Relaxed structures: MgO2

In MgO2, every Mg atom was replaced by Be, Ca or Sr. Each began in the structure of MgO2, and the atoms and the lattice relaxed within its symmetry.

BeO2 (Pa-3), relaxed in r2SCAN+D3(BJ):
{"group": "Pa-3", "cell": {"a": 4.262}, "sites": [["Be", "4a", 0, 0, 0], ["O", "8c", 0.0985, 0.5985, 0.9015]]}

CaO2 (Pa-3), relaxed in r2SCAN:
{"group": "Pa-3", "cell": {"a": 5.412}, "sites": [["Ca", "4a", 0, 0, 0], ["O", "8c", 0.0795, 0.5795, 0.9205]]}

CaO2 (Pa-3), relaxed in LDA:
{"group": "Pa-3", "cell": {"a": 5.313}, "sites": [["Ca", "4a", 0, 0, 0], ["O", "8c", 0.0796, 0.5796, 0.9204]]}

CaO2 (Pa-3), relaxed in r2SCAN+D3(BJ):
{"group": "Pa-3", "cell": {"a": 5.392}, "sites": [["Ca", "4a", 0, 0, 0], ["O", "8c", 0.0797, 0.5797, 0.9203]]}

CaO2 (Pa-3), relaxed in HSE06:
{"group": "Pa-3", "cell": {"a": 5.419}, "sites": [["Ca", "4a", 0, 0, 0], ["O", "8c", 0.0781, 0.5781, 0.9219]]}

SrO2 (Pa-3), unstable to distortion according to a learned potential, relaxed in r2SCAN:
{"group": "Pa-3", "cell": {"a": 5.755}, "sites": [["O", "8c", 0.075, 0.575, 0.925], ["Sr", "4a", 0, 0, 0]]}

SrO2 (Pa-3), unstable to distortion according to a learned potential, relaxed in LDA:
{"group": "Pa-3", "cell": {"a": 5.644}, "sites": [["O", "8c", 0.0751, 0.5751, 0.9249], ["Sr", "4a", 0, 0, 0]]}

SrO2 (Pa-3), unstable to distortion according to a learned potential, relaxed in r2SCAN+D3(BJ):
{"group": "Pa-3", "cell": {"a": 5.735}, "sites": [["O", "8c", 0.0752, 0.5752, 0.9248], ["Sr", "4a", 0, 0, 0]]}

SrO2 (Pa-3), unstable to distortion according to a learned potential, relaxed in HSE06:
{"group": "Pa-3", "cell": {"a": 5.753}, "sites": [["O", "8c", 0.0738, 0.5738, 0.9262], ["Sr", "4a", 0, 0, 0]]}
